Relaxed structures: CsLuAsBr

One point defect at a time was put into CsLuAsBr: Br vacancy; O interstitial. The perfect cell has 32 atoms. Its lattice was held, and the atoms relaxed.

CsLuAsBr (P-6m2), relaxed in PBEsol:
{"group": "P-6m2", "cell": {"a": 4.245, "c": 16.587}, "sites": [["As", "2h", "1/3", "2/3", 0.1621], ["Br", "2g", 0, 0, 0.3527], ["Cs", "1a", 0, 0, 0], ["Cs", "1d", "1/3", "2/3", 0.5], ["Lu", "2i", "2/3", "1/3", 0.23]]}

A neutral Br vacancy in CsLuAsBr (P-6m2), 32-atom cell, spin-polarized, relaxed in PBEsol:
{"group": "P3m1", "cell": {"a": 8.491, "c": 16.587}, "sites": [["As", "1a", 0, 0, 0.1615], ["As", "1a", 0, 0, 0.8439], ["As", "3d", 0.0001, 0.5001, 0.162], ["As", "3d", 0.002, 0.501, 0.8334], ["Br", "1b", "1/3", "2/3", 0.3535], ["Br", "3d", 0.324, 0.162, 0.6485], ["Br", "3d", 0.3356, 0.1678, 0.3524], ["Cs", "1a", 0, 0, 0.4961], ["Cs", "1b", "1/3", "2/3", 0.9988], ["Cs", "3d", 0.0001, 0.5001, 0.5033], ["Cs", "3d", 0.3375, 0.1687, 0.0008], ["Lu", "1c", "2/3", "1/3", 0.2305], ["Lu", "1c", "2/3", "1/3", 0.7674], ["Lu", "3d", 0.1624, 0.3248, 0.7698], ["Lu", "3d", 0.1667, 0.3334, 0.2301]]}

A neutral O interstitial in CsLuAsBr (P-6m2), 32-atom cell, spin-polarized, relaxed in PBEsol:
33
Lattice="8.4906 0 0 -4.2453 7.3531 0 0 0 16.5866" pbc="T T T"
As -2.479 5.906 2.277
As 3.956 2.422 2.589
As 1.961 5.93 2.572
As -0.417 2.202 3.136
Lu 2.115 0.757 3.775
Lu 4.056 4.805 3.839
Lu -0.379 5.124 3.779
Lu 5.557 0.772 3.999
O -0.483 7.069 4.58
Br -2.171 4.004 5.772
Br -3.948 7.139 5.803
Br 2.192 3.822 5.981
Br 5.596 0.76 6.769
Cs -1.425 6.482 7.883
Cs -0.098 2.385 8.064
Cs 4.279 2.909 8.648
Cs 2.518 5.966 8.742
Br 0.418 0.012 10.754
Br 4.426 0.142 10.789
Br -1.926 3.955 10.77
Br 1.888 3.525 10.884
Lu 2.116 1.224 12.814
Lu 6.352 1.238 12.761
Lu -0.003 4.881 12.81
Lu 4.368 4.969 12.804
As 2.171 6.133 13.848
As -0.02 2.433 13.935
As 4.264 2.499 13.881
As -2.071 6.147 14.033
Cs 8.293 0.051 16.547
Cs 2.03 3.637 16.508
Cs -0.021 7.344 16.5
Cs 6.318 3.457 16.561
